Computed properties of Sr3In2As4 (C2/m)

The starting structure is a calculated one from the Alexandria database (agm003339972).

Our DFT code relaxed the cell in PBEsol, with our DFT code's soft PAW datasets, plane waves to 420 eV, Gaussian smearing of 0.1 eV. That geometry also served for r2SCAN (VASP). A copy was also relaxed with the hybrid HSE06 (our DFT code) and the machine-learned potential PET-OMAD-S.

Computing times, on virtual CPUs of a shared AMD EPYC server
Method | k-points | One run
PBEsol (our DFT code) | 8×8×8 | 1.8 min on 2 CPUs
r2SCAN (VASP) | 8×8×8 | not given
TASK (VASP) | 8×8×8 | not given
r2SCAN0 (VASP) | 4×4×4 | not given
HSE06 (our DFT code) | 8×8×8 | 87 s on 16 CPUs
HSE06 (VASP) | 8×8×8 | not given
PET-OMAD-S | n/a | under 1 s on 1 CPU
One run is the wall time to compute the 9-atom cell from scratch, at fixed geometry with those k-points, plus any analysis of its bands, orbitals and charges, which differs between methods. HSE06 (VASP) takes its exact exchange from every second k-point along each axis.

The crystal is monoclinic (C2/m). Its primitive cell in fractional coordinates:
a, b, c = 4.337, 7.542, 8.724 Å; α, β, γ = 83.4°, 104.39°, 106.71°
As 0.9107 0.1909 0.6304
As 0.0893 0.8091 0.3696
As 0.69 0.2784 0.1016
As 0.31 0.7216 0.8984
Sr 0 0 0
Sr 0.6216 0.4669 0.7762
Sr 0.3784 0.5331 0.2238
In 0.6932 0.0443 0.342
In 0.3068 0.9557 0.658

Property | PBEsol | HSE06 | PET-OMAD-S | r2SCAN
Band gap (eV) | 0.09 | 0.79 | n/a | 0.40
Formation energy (eV/atom) | −0.805 | −0.943 | −0.813 | n/a
Volume per atom (Å³) | 29.38 | 30.59 | 29.68 | n/a
Harmonic-mean electron mass (m_e) | n/a | n/a | n/a | 0.335

r2SCAN0 typically makes a semiconductor's gap 0.7 eV too wide. The hybrid r2SCAN0 in the program VASP disagrees on the band gap, giving 1.56 eV.

At 0 K, PET-OMAD-S finds it unstable against strain.